Relaxed structures: RhAsSe

In RhAsSe at 10 GPa, every As atom was replaced by P, Sb or Bi. Each began in the structure of RhAsSe, and the atoms and the lattice relaxed at 10 GPa within its symmetry.

RhAsSe (P213), at 10 GPa, relaxed in HSE06 (our DFT code):
{"group": "P2_13", "cell": {"a": 5.819}, "sites": [["As", "4a", 0.1311, 0.8689, 0.3689], ["Rh", "4a", 0.2468, 0.2468, 0.2468], ["Se", "4a", 0.1324, 0.3676, 0.6324]]}

RhAsSe (P213), at 10 GPa, relaxed in LDA (GPAW):
{"group": "P2_13", "cell": {"a": 5.783}, "sites": [["As", "4a", 0.1297, 0.8703, 0.3703], ["Rh", "4a", 0.2468, 0.2468, 0.2468], ["Se", "4a", 0.131, 0.369, 0.631]]}

RhAsSe (P213), at 10 GPa, relaxed in r2SCAN+rVV10 (our DFT code):
{"group": "P2_13", "cell": {"a": 5.834}, "sites": [["As", "4a", 0.1311, 0.8689, 0.3689], ["Rh", "4a", 0.246, 0.246, 0.246], ["Se", "4a", 0.1321, 0.3679, 0.6321]]}

RhAsSe (P213), at 10 GPa, relaxed in OFR2 (VASP):
{"group": "P2_13", "cell": {"a": 5.826}, "sites": [["As", "4a", 0.1302, 0.8698, 0.3698], ["Rh", "4a", 0.2463, 0.2463, 0.2463], ["Se", "4a", 0.1315, 0.3685, 0.6315]]}

RhAsSe (P213), at 10 GPa, relaxed in HSE12s (our DFT code):
{"group": "P2_13", "cell": {"a": 5.811}, "sites": [["As", "4a", 0.1315, 0.8685, 0.3685], ["Rh", "4a", 0.2467, 0.2467, 0.2467], ["Se", "4a", 0.1328, 0.3672, 0.6328]]}

RhPSe (P213), at 10 GPa, relaxed in HSE06 (our DFT code):
{"group": "P2_13", "cell": {"a": 5.687}, "sites": [["P", "4a", 0.1358, 0.8642, 0.3642], ["Rh", "4a", 0.238, 0.238, 0.238], ["Se", "4a", 0.1342, 0.3658, 0.6342]]}

RhPSe (P213), at 10 GPa, relaxed in PBEsol (our DFT code):
{"group": "P2_13", "cell": {"a": 5.679}, "sites": [["P", "4a", 0.1346, 0.8654, 0.3654], ["Rh", "4a", 0.2375, 0.2375, 0.2375], ["Se", "4a", 0.1329, 0.3671, 0.6329]]}

RhPSe (P213), at 10 GPa, relaxed in r2SCAN (our DFT code):
{"group": "P2_13", "cell": {"a": 5.721}, "sites": [["P", "4a", 0.1359, 0.8641, 0.3641], ["Rh", "4a", 0.2369, 0.2369, 0.2369], ["Se", "4a", 0.1341, 0.3659, 0.6341]]}

RhPSe (P213), at 10 GPa, relaxed in LDA (GPAW):
{"group": "P2_13", "cell": {"a": 5.656}, "sites": [["P", "4a", 0.1344, 0.8656, 0.3656], ["Rh", "4a", 0.2373, 0.2373, 0.2373], ["Se", "4a", 0.1328, 0.3672, 0.6328]]}

RhPSe (P213), at 10 GPa, relaxed in r2SCAN+rVV10 (our DFT code):
{"group": "P2_13", "cell": {"a": 5.707}, "sites": [["P", "4a", 0.1357, 0.8643, 0.3643], ["Rh", "4a", 0.237, 0.237, 0.237], ["Se", "4a", 0.1339, 0.3661, 0.6339]]}

RhPSe (P213), at 10 GPa, relaxed in OFR2 (VASP):
{"group": "P2_13", "cell": {"a": 5.7}, "sites": [["P", "4a", 0.1349, 0.8651, 0.3651], ["Rh", "4a", 0.2375, 0.2375, 0.2375], ["Se", "4a", 0.1335, 0.3665, 0.6335]]}

RhPSe (P213), at 10 GPa, relaxed in HSE12s (our DFT code):
{"group": "P2_13", "cell": {"a": 5.68}, "sites": [["P", "4a", 0.1361, 0.8639, 0.3639], ["Rh", "4a", 0.2382, 0.2382, 0.2382], ["Se", "4a", 0.1346, 0.3654, 0.6346]]}

RhSbSe (P213), at 10 GPa, relaxed in HSE06 (our DFT code):
{"group": "P2_13", "cell": {"a": 6.047}, "sites": [["Rh", "4a", 0.2432, 0.7432, 0.7568], ["Sb", "4a", 0.1261, 0.8739, 0.3739], ["Se", "4a", 0.1282, 0.3718, 0.6282]]}

RhSbSe (P213), at 10 GPa, relaxed in PBEsol (our DFT code):
{"group": "P2_13", "cell": {"a": 6.035}, "sites": [["Rh", "4a", 0.242, 0.742, 0.758], ["Sb", "4a", 0.1245, 0.8755, 0.3755], ["Se", "4a", 0.1273, 0.3727, 0.6273]]}

RhSbSe (P213), at 10 GPa, relaxed in r2SCAN (our DFT code):
{"group": "P2_13", "cell": {"a": 6.084}, "sites": [["Rh", "4a", 0.2442, 0.7442, 0.7558], ["Sb", "4a", 0.1262, 0.8738, 0.3738], ["Se", "4a", 0.1281, 0.3719, 0.6281]]}

RhSbSe (P213), at 10 GPa, relaxed in LDA (GPAW):
{"group": "P2_13", "cell": {"a": 6.001}, "sites": [["Rh", "4a", 0.2428, 0.7428, 0.7572], ["Sb", "4a", 0.1247, 0.8753, 0.3753], ["Se", "4a", 0.1275, 0.3725, 0.6275]]}

RhSbSe (P213), at 10 GPa, relaxed in r2SCAN+rVV10 (our DFT code):
{"group": "P2_13", "cell": {"a": 6.065}, "sites": [["Rh", "4a", 0.2439, 0.7439, 0.7561], ["Sb", "4a", 0.1259, 0.8741, 0.3741], ["Se", "4a", 0.1279, 0.3721, 0.6279]]}

RhSbSe (P213), at 10 GPa, relaxed in OFR2 (VASP):
{"group": "P2_13", "cell": {"a": 6.051}, "sites": [["Rh", "4a", 0.2436, 0.7436, 0.7564], ["Sb", "4a", 0.1252, 0.8748, 0.3748], ["Se", "4a", 0.1276, 0.3724, 0.6276]]}

RhSbSe (P213), at 10 GPa, relaxed in HSE12s (our DFT code):
{"group": "P2_13", "cell": {"a": 6.04}, "sites": [["Rh", "4a", 0.2434, 0.7434, 0.7566], ["Sb", "4a", 0.1265, 0.8735, 0.3735], ["Se", "4a", 0.1285, 0.3715, 0.6285]]}

RhBiSe (P213), at 10 GPa, relaxed in HSE06 (our DFT code):
{"group": "P2_13", "cell": {"a": 6.148}, "sites": [["Bi", "4a", 0.1201, 0.8799, 0.3799], ["Rh", "4a", 0.2352, 0.7352, 0.7648], ["Se", "4a", 0.1278, 0.3722, 0.6278]]}

RhBiSe (P213), at 10 GPa, relaxed in PBEsol (our DFT code):
{"group": "P2_13", "cell": {"a": 6.135}, "sites": [["Bi", "4a", 0.1189, 0.8811, 0.3811], ["Rh", "4a", 0.2333, 0.7333, 0.7667], ["Se", "4a", 0.1266, 0.3734, 0.6266]]}

RhBiSe (P213), at 10 GPa, relaxed in r2SCAN (our DFT code):
{"group": "P2_13", "cell": {"a": 6.186}, "sites": [["Bi", "4a", 0.1199, 0.8801, 0.3801], ["Rh", "4a", 0.2355, 0.7355, 0.7645], ["Se", "4a", 0.1275, 0.3725, 0.6275]]}

RhBiSe (P213), at 10 GPa, relaxed in LDA (GPAW):
{"group": "P2_13", "cell": {"a": 6.103}, "sites": [["Bi", "4a", 0.1193, 0.8807, 0.3807], ["Rh", "4a", 0.2342, 0.7342, 0.7658], ["Se", "4a", 0.1268, 0.3732, 0.6268]]}

RhBiSe (P213), at 10 GPa, relaxed in r2SCAN+rVV10 (our DFT code):
{"group": "P2_13", "cell": {"a": 6.164}, "sites": [["Bi", "4a", 0.1198, 0.8802, 0.3802], ["Rh", "4a", 0.2353, 0.7353, 0.7647], ["Se", "4a", 0.1273, 0.3727, 0.6273]]}

RhBiSe (P213), at 10 GPa, relaxed in OFR2 (VASP):
{"group": "P2_13", "cell": {"a": 6.151}, "sites": [["Bi", "4a", 0.1196, 0.8804, 0.3804], ["Rh", "4a", 0.235, 0.735, 0.765], ["Se", "4a", 0.1271, 0.3729, 0.6271]]}

RhBiSe (P213), at 10 GPa, relaxed in HSE12s (our DFT code):
{"group": "P2_13", "cell": {"a": 6.14}, "sites": [["Bi", "4a", 0.1206, 0.8794, 0.3794], ["Rh", "4a", 0.2355, 0.7355, 0.7645], ["Se", "4a", 0.128, 0.372, 0.628]]}
